Crystal record: KCoV2O7 (P2/c)

The starting structure is that of KCrV2O7 (P2/c), with Cr replaced by Co.

VASP relaxed the atoms and the lattice in PBE+U, with PBE PAW potentials (O, K_sv, V_pv, Co), a 520 eV cutoff, Gaussian smearing of 0.05 eV, U = 3.25 eV on V d, U = 3.32 eV on Co d and 3×5×4 k-points along the computed cell's own vectors. r2SCAN was run once at that geometry, with no U, from the same starting spins. The spins are collinear and spin–orbit coupling is left out, so no moment has an orbital part. An atom's moment is the part within a sphere round it, so the atoms' moments needn't add up to the cell's.

Computing times, on virtual CPUs of a shared Intel Xeon server
Method | k-points | Work | Runs | Total CPU time
PBE+U (VASP) | 3×5×4 | 1 cell of 22 atoms, relaxed | 16 | 9 h
r2SCAN (VASP) | 3×5×4 | 1 cell of 22 atoms, fixed geometry | 1 | 51 min
A total includes any relaxation, mostly from another method's geometry, and further runs for band edges, spin states, other properties or references, whose cells and meshes can differ.

The PBE+U formation energy is against the pure elements, each relaxed by the same method but with no U on V or Co. It includes the fitted corrections of Wang et al. (2021) that the Materials Project uses: −0.687 eV for each O, −1.700 eV for each V and −1.638 eV for each Co. In a test on known compounds, such values lay typically 0.05 eV per atom from measured enthalpies, and over 0.18 in one case of ten. It doesn't show whether the crystal is stable against other compounds.

The crystal is monoclinic, P2/c (No. 13), with a = 8.466 Å, b = 4.764 Å, c = 6.862 Å, β = 101.3°. These and the sites are of the conventional cell, and the computed one has 22 atoms.

Element | Site | Position | Spin moment in PBE+U (μB) | Spin moment in r2SCAN (μB)
O | 4g | 0.2005, 0.6668, 0.4872 | 0.00 | 0.00
O | 4g | 0.3515, 0.1199, 0.3830 | 0.00 | 0.00
O | 4g | 0.1084, 0.1655, 0.6113 | 0.00 | 0.00
O | 2e | 0, 0.2973, 1/4 | 0.00 | 0.00
K | 2f | 1/2, 0.6037, 1/4 | 0.00 | 0.00
V | 4g | 0.1693, 0.0045, 0.8766 | 0.00 | 0.00
Co | 2c | 0, 1/2, 0 | 0.00 | 0.00

Property | Method and value
Net spin moment of the 22-atom cell | PBE+U gives 0.00 μB, r2SCAN gives 0.00 μB
Formation energy | PBE+U gives −2.116 eV/atom
Volume | PBE+U gives 12.34 Å³ per atom

In PBE+U the state given has no atom with a moment of 0.1 μB or more, and a gap at the computed k-points. Its spins started with sizes of 3 μB on V and 0.6 μB on Co. The crystal was first relaxed from a start with parallel spins, and two other patterns of signs were then tried at that geometry. Both ended with much the same moments as the first. An order that wasn't tried may lie lower. The same was done from high starting moments on Co, which ended 19 meV per atom higher, with up to 3.1 μB on Co. The relaxation kept the symmetry of the atoms and their starting spins. Any distortions of under 0.02 Å were then averaged out.